Relaxed structures: RbBi2

In RbBi2, one Rb atom in 8 was replaced by K or Cs. All runs used one cell of 24 atoms, in which the atoms and the lattice relaxed.

RbBi2 (Fd-3m), relaxed in r2SCAN (VASP):
{"group": "Fd-3m", "origin": 2, "cell": {"a": 9.625}, "sites": [["Bi", "16d", 0, 0, 0.5], ["Rb", "8a", 0.125, 0.125, 0.125]]}

RbBi2 (Fd-3m), relaxed in revPBE+D3(BJ) (CP2K):
{"group": "Fd-3m", "origin": 2, "cell": {"a": 9.529}, "sites": [["Bi", "16d", 0, 0, 0.5], ["Rb", "8a", 0.125, 0.125, 0.125]]}

K substituting for Rb in RbBi2 (Fd-3m), 1 in 8, relaxed in r2SCAN (VASP):
{"group": "P-43m", "cell": {"a": 9.612}, "sites": [["Bi", "4e", 0.3752, 0.3752, 0.6248], ["Bi", "12i", 0.1242, 0.1242, 0.6274], ["K", "1a", 0, 0, 0], ["Rb", "3c", 0, 0.5, 0.5], ["Rb", "4e", 0.2503, 0.2503, 0.2503]]}

K substituting for Rb in RbBi2 (Fd-3m), 1 in 8, relaxed in PBE (VASP):
{"group": "P-43m", "cell": {"a": 9.687}, "sites": [["Bi", "4e", 0.3754, 0.3754, 0.6246], ["Bi", "12i", 0.124, 0.124, 0.6272], ["K", "1a", 0, 0, 0], ["Rb", "3c", 0, 0.5, 0.5], ["Rb", "4e", 0.2502, 0.2502, 0.2502]]}

K substituting for Rb in RbBi2 (Fd-3m), 1 in 8, relaxed in revPBE+D3(BJ) (CP2K):
{"group": "P-43m", "cell": {"a": 9.515}, "sites": [["Bi", "4e", 0.3751, 0.3751, 0.6249], ["Bi", "12i", 0.1243, 0.1243, 0.627], ["K", "1a", 0, 0, 0], ["Rb", "3c", 0, 0.5, 0.5], ["Rb", "4e", 0.2501, 0.2501, 0.2501]]}

Cs substituting for Rb in RbBi2 (Fd-3m), 1 in 8, relaxed in r2SCAN (VASP):
{"group": "P-43m", "cell": {"a": 9.644}, "sites": [["Bi", "4e", 0.3745, 0.3745, 0.6255], ["Bi", "12i", 0.1264, 0.1264, 0.6214], ["Cs", "1a", 0, 0, 0], ["Rb", "3c", 0, 0.5, 0.5], ["Rb", "4e", 0.2492, 0.2492, 0.2492]]}

Cs substituting for Rb in RbBi2 (Fd-3m), 1 in 8, relaxed in PBE (VASP):
{"group": "P-43m", "cell": {"a": 9.719}, "sites": [["Bi", "4e", 0.3746, 0.3746, 0.6254], ["Bi", "12i", 0.1262, 0.1262, 0.6218], ["Cs", "1a", 0, 0, 0], ["Rb", "3c", 0, 0.5, 0.5], ["Rb", "4e", 0.2495, 0.2495, 0.2495]]}

Cs substituting for Rb in RbBi2 (Fd-3m), 1 in 8, relaxed in revPBE+D3(BJ) (CP2K):
{"group": "P-43m", "cell": {"a": 9.548}, "sites": [["Bi", "4e", 0.3749, 0.3749, 0.6251], ["Bi", "12i", 0.1262, 0.1262, 0.622], ["Cs", "1a", 0, 0, 0], ["Rb", "3c", 0, 0.5, 0.5], ["Rb", "4e", 0.2494, 0.2494, 0.2494]]}
